Monoclinic InNbS4 from first principles

This crystal was modelled from InVS4 (P2/m; itself made from HfS2 by substitution) by replacing V by Nb.

The geometry is from PBE+D3(BJ) (VASP, 500 eV cutoff) under symmetry constraints.

Computing times, on virtual CPUs of a shared server
Method | k-points | One run
PBE+D3(BJ) (VASP) | 7×11×6 | 3.5 min on 1 CPU
One run is the wall time to compute the 6-atom cell from scratch, at fixed geometry with those k-points, plus any analysis of its bands, orbitals and charges, which differs between methods.

A machine-learned potential finds that this structure, once disturbed, distorts and gains at least 19 meV per atom. The formation energy's elemental references include the S8 molecule.

The crystal is monoclinic (P2/m). Its primitive cell in extended XYZ format, in Å:
6
Lattice="5.5444 0 0.0398 0 3.5279 0 0.0649 0 6.4609" pbc="T T T"
S 1.464 1.764 5.268
S 4.117 0 4.169
S 1.492 0 2.332
S 4.145 1.764 1.232
Nb 0.032 1.764 3.23
In 0 0 0

Nb has 6 S at 2.46 to 2.49 Å; In has 6 S at 2.55 to 2.77 Å.

Formation energy (eV/atom): PBE+D3(BJ) gives −0.736
Volume per atom (Å³): PBE+D3(BJ) gives 21.06

It has no band gap in PBE+D3(BJ).